Triclinic C4H5PO4S from first principles

This crystal was modelled from C4H5NO4S (P-1) by replacing N by P.

The geometry is from rVV10 (our DFT code, 420 eV cutoff) under symmetry constraints. Single-point runs followed with G0W0@r2SCAN (VASP).

Computing times, on virtual CPUs of a shared Intel Xeon server
Method | k-points | One run
rVV10 (our DFT code) | 3×3×3 | 2.2 min on 2 CPUs
r2SCAN+rVV10 (our DFT code) | 3×3×3 | 2.1 min on 2 CPUs
HSE06+D3(BJ) (VASP) | 2×2×2 | not given
G0W0@r2SCAN (VASP) | 2×2×2 | not given
One run is the wall time to compute the 30-atom cell from scratch, at fixed geometry with those k-points, plus any analysis of its bands, orbitals and charges, which differs between methods.

An atom moved by 1.3 Å as the cell relaxed, so its bonds may not be those that it was built with. The cell's proportions changed by 41% as it relaxed. The G0W0@r2SCAN gap is rough, as its basis and k-mesh aren't fully converged. The formation energy's elemental references include diamond-cubic C, orthorhombic P and the S8 molecule.

Triclinic, P-1 (No. 2), with a = 7.135 Å, b = 7.529 Å, c = 8.305 Å, α = 64.9°, β = 75.8°, γ = 61.8°
H 2i (0.050, 0.370, 0.781), 2i (0.504, 0.001, 0.755), 2i (0.181, 0.126, 0.620), 2i (0.807, 0.040, 0.489), 2i (0.929, 0.070, 0.272)
C 2i (0.452, 0.164, 0.231), 2i (0.590, 0.202, 0.286), 2i (0.248, 0.319, 0.156), 2i (0.798, 0.035, 0.361)
P 2i (0.141, 0.621, 0.110)
O 2i (0.554, 0.403, 0.277), 2i (0.136, 0.265, 0.109), 2i (0.242, 0.445, 0.510), 2i (0.327, 0.760, 0.305)
S 2i (0.302, 0.568, 0.333)

Property | Method and value
Band gap (eV) | rVV10 gives 2.57, G0W0@r2SCAN gives 5.11
Formation energy (eV/atom) | rVV10 gives −0.452
Volume per atom (Å³) | rVV10 gives 11.85
Bulk modulus (GPa) | rVV10 gives 11

In rVV10 the gap is nearly direct; the valence edge is mainly O p and P p; the conduction edge is mainly C p and O p.

At 0 K, rVV10 finds no imaginary vibration at the zone centre.